Computed properties of Sc2RuAu (Pm-3m)

This crystal was derived from Sc2RuNi (Fm-3m) by replacing Ni by Pd, then replacing Pd by Au, then rearranging the Au and Ru atoms into a pattern of space group Pm-3m.

How was it computed?
Structure relaxed by r2SCAN in the program VASP. Relaxed separately: PBEsol (Quantum ESPRESSO) and the machine-learned potential PET-OMAD-S.

Computing times, on virtual CPUs of a shared Intel Xeon server
Method | k-points | One run
r2SCAN (VASP) | 5×5×5 | not given
r2SCAN (GPAW) | 5×5×5 | 1.7 h on 8 CPUs
PBEsol (Quantum ESPRESSO) | 5×5×5 | not given
TASK (VASP) | 5×5×5 | not given
PET-OMAD-S | n/a | under 1 s on 1 CPU
One run is the wall time to compute the 16-atom cell from scratch, at fixed geometry with those k-points, plus any analysis of its bands, orbitals and charges, which differs between methods.

The density of states is a broadened average over interpolated bands, and can be 20% or more from the value at the Fermi level itself.

Where are the atoms?
The crystal is cubic (Pm-3m). Its primitive cell in POSCAR format:
Sc2RuAu
1.0
6.5776 0 0
0 -6.5776 0
0 0 -6.5776
Sc Au Ru
8 4 4
Direct
0.2586 0.7414 0.7586
0.2586 0.2586 0.2414
0.7414 0.7414 0.2414
0.7414 0.2586 0.7586
0.7414 0.2586 0.2414
0.7414 0.7414 0.7586
0.2586 0.2586 0.7586
0.2586 0.7414 0.2414
0 0 0
0 0.5 0.5
0.5 0 0.5
0 0 0.5
0.5 0.5 0
0.5 0.5 0.5
0.5 0 0
0 0.5 0

What is known of its stability?
At 0 K, PET-OMAD-S finds no imaginary vibration at the zone centre. In r2SCAN another ordering, of space group P4/mmm, lies 16 meV/atom lower.

What does the calculation predict?
Property | r2SCAN | PBEsol | PET-OMAD-S
Formation energy (eV/atom) | −0.794 | −0.725 | −0.732
Volume per atom (Å³) | 17.79 | 17.23 | 17.24
Bulk modulus (GPa) | n/a | n/a | 127
Density of states within 0.4 eV of E_F (states/eV per atom) | 0.50 | 0.53 | n/a

It has no band gap in r2SCAN.